Relaxed structures: PbBiO2Cl

In PbBiO2Cl, every Pb atom was replaced by Sr, Cd or Ba. Each began in the structure of PbBiO2Cl, and the atoms and the lattice relaxed within its symmetry.

PbBiO2Cl (Cmcm), relaxed in LDA:
{"group": "Cmcm", "cell": {"a": 5.547, "b": 12.039, "c": 5.509}, "sites": [["Bi", "4c", 0, 0.0927, 0.75], ["Cl", "4c", 0, 0.2544, 0.25], ["O", "8e", 0.2389, 0, 0], ["Pb", "4c", 0, 0.391, 0.75]]}

SrBiO2Cl (Cmcm), relaxed in LDA:
{"group": "Cmcm", "cell": {"a": 5.615, "b": 12.001, "c": 5.528}, "sites": [["Bi", "4c", 0, 0.0856, 0.75], ["Cl", "4c", 0, 0.2552, 0.25], ["O", "8e", 0.2362, 0, 0], ["Sr", "4c", 0, 0.3887, 0.75]]}

CdBiO2Cl (Cmcm), unstable to distortion according to a learned potential, relaxed in LDA:
{"group": "Cmcm", "cell": {"a": 5.562, "b": 11.199, "c": 5.423}, "sites": [["Bi", "4c", 0, 0.1015, 0.75], ["Cd", "4c", 0, 0.415, 0.75], ["Cl", "4c", 0, 0.2606, 0.25], ["O", "8e", 0.2364, 0, 0]]}

BaBiO2Cl (Cmcm), relaxed in LDA:
{"group": "Cmcm", "cell": {"a": 5.782, "b": 12.552, "c": 5.628}, "sites": [["Ba", "4c", 0, 0.3797, 0.75], ["Bi", "4c", 0, 0.0795, 0.75], ["Cl", "4c", 0, 0.2535, 0.25], ["O", "8e", 0.2294, 0, 0]]}

BaBiO2Cl (Cmcm), held on the lattice of PbBiO2Cl, relaxed in LDA:
{"group": "Cmcm", "cell": {"a": 5.547, "b": 12.039, "c": 5.509}, "sites": [["Ba", "4c", 0, 0.3744, 0.75], ["Bi", "4c", 0, 0.0848, 0.75], ["Cl", "4c", 0, 0.2529, 0.25], ["O", "8e", 0.234, 0, 0]]}
